Relaxed structures: CdZn3Te4

A uniaxial stress strained CdZn3Te4 along [0001]. Positive strain is tensile. The atoms and the rest of the lattice relaxed, so that the only stress is the imposed one.

CdZn3Te4 (P3m1), relaxed in PBE+D4 (VASP):
{"group": "P3m1", "cell": {"a": 4.361, "c": 14.467}, "sites": [["Cd", "1a", 0, 0, 0.2544], ["Te", "1a", 0, 0, 0.4481], ["Te", "1a", 0, 0, 0.9331], ["Te", "1c", "2/3", "1/3", 0.1742], ["Te", "1c", "2/3", "1/3", 0.6904], ["Zn", "1a", 0, 0, 0.7502], ["Zn", "1c", "2/3", "1/3", 0.5075], ["Zn", "1c", "2/3", "1/3", 0.9921]]}

CdZn3Te4 (P3m1), +0.5% uniaxial strain along [0001], relaxed in PBE (GPAW):
{"group": "P3m1", "cell": {"a": 4.416, "c": 14.683}, "sites": [["Cd", "1a", 0, 0, 0.2536], ["Te", "1a", 0, 0, 0.4474], ["Te", "1a", 0, 0, 0.9332], ["Te", "1c", "2/3", "1/3", 0.1751], ["Te", "1c", "2/3", "1/3", 0.6902], ["Zn", "1a", 0, 0, 0.7504], ["Zn", "1c", "2/3", "1/3", 0.5073], ["Zn", "1c", "2/3", "1/3", 0.9928]]}

CdZn3Te4 (P3m1), +0.5% uniaxial strain along [0001], relaxed in PBE+D4 (VASP):
{"group": "P3m1", "cell": {"a": 4.356, "c": 14.539}, "sites": [["Cd", "1a", 0, 0, 0.2547], ["Te", "1a", 0, 0, 0.4478], ["Te", "1a", 0, 0, 0.9328], ["Te", "1c", "2/3", "1/3", 0.174], ["Te", "1c", "2/3", "1/3", 0.6902], ["Zn", "1a", 0, 0, 0.7505], ["Zn", "1c", "2/3", "1/3", 0.5077], ["Zn", "1c", "2/3", "1/3", 0.9924]]}

CdZn3Te4 (P3m1), +1% uniaxial strain along [0001], relaxed in PBE (GPAW):
{"group": "P3m1", "cell": {"a": 4.411, "c": 14.756}, "sites": [["Cd", "1a", 0, 0, 0.2539], ["Te", "1a", 0, 0, 0.4472], ["Te", "1a", 0, 0, 0.933], ["Te", "1c", "2/3", "1/3", 0.1748], ["Te", "1c", "2/3", "1/3", 0.69], ["Zn", "1a", 0, 0, 0.7506], ["Zn", "1c", "2/3", "1/3", 0.5076], ["Zn", "1c", "2/3", "1/3", 0.993]]}

CdZn3Te4 (P3m1), +1% uniaxial strain along [0001], relaxed in PBE+D4 (VASP):
{"group": "P3m1", "cell": {"a": 4.351, "c": 14.612}, "sites": [["Cd", "1a", 0, 0, 0.2549], ["Te", "1a", 0, 0, 0.4475], ["Te", "1a", 0, 0, 0.9325], ["Te", "1c", "2/3", "1/3", 0.1737], ["Te", "1c", "2/3", "1/3", 0.6899], ["Zn", "1a", 0, 0, 0.7507], ["Zn", "1c", "2/3", "1/3", 0.508], ["Zn", "1c", "2/3", "1/3", 0.9927]]}

CdZn3Te4 (P3m1), +1.5% uniaxial strain along [0001], relaxed in PBE (GPAW):
{"group": "P3m1", "cell": {"a": 4.406, "c": 14.829}, "sites": [["Cd", "1a", 0, 0, 0.2541], ["Te", "1a", 0, 0, 0.447], ["Te", "1a", 0, 0, 0.9327], ["Te", "1c", "2/3", "1/3", 0.1746], ["Te", "1c", "2/3", "1/3", 0.6898], ["Zn", "1a", 0, 0, 0.7508], ["Zn", "1c", "2/3", "1/3", 0.5078], ["Zn", "1c", "2/3", "1/3", 0.9932]]}

CdZn3Te4 (P3m1), +1.5% uniaxial strain along [0001], relaxed in PBE+D4 (VASP):
{"group": "P3m1", "cell": {"a": 4.345, "c": 14.684}, "sites": [["Cd", "1a", 0, 0, 0.2552], ["Te", "1a", 0, 0, 0.4474], ["Te", "1a", 0, 0, 0.9322], ["Te", "1c", "2/3", "1/3", 0.1734], ["Te", "1c", "2/3", "1/3", 0.6897], ["Zn", "1a", 0, 0, 0.7509], ["Zn", "1c", "2/3", "1/3", 0.5083], ["Zn", "1c", "2/3", "1/3", 0.9929]]}

CdZn3Te4 (P3m1), +1.5% uniaxial strain along [0001], other dimensions held, relaxed in PBE (GPAW):
{"group": "P3m1", "cell": {"a": 4.421, "c": 14.829}, "sites": [["Cd", "1a", 0, 0, 0.2538], ["Te", "1a", 0, 0, 0.4471], ["Te", "1a", 0, 0, 0.9329], ["Te", "1c", "2/3", "1/3", 0.1748], ["Te", "1c", "2/3", "1/3", 0.6899], ["Zn", "1a", 0, 0, 0.7507], ["Zn", "1c", "2/3", "1/3", 0.5077], ["Zn", "1c", "2/3", "1/3", 0.9932]]}

CdZn3Te4 (P3m1), +1.5% uniaxial strain along [0001], other dimensions held, relaxed in PBE+D4 (VASP):
{"group": "P3m1", "cell": {"a": 4.362, "c": 14.684}, "sites": [["Cd", "1a", 0, 0, 0.2548], ["Te", "1a", 0, 0, 0.4474], ["Te", "1a", 0, 0, 0.9324], ["Te", "1c", "2/3", "1/3", 0.1737], ["Te", "1c", "2/3", "1/3", 0.6898], ["Zn", "1a", 0, 0, 0.7508], ["Zn", "1c", "2/3", "1/3", 0.5081], ["Zn", "1c", "2/3", "1/3", 0.9928]]}
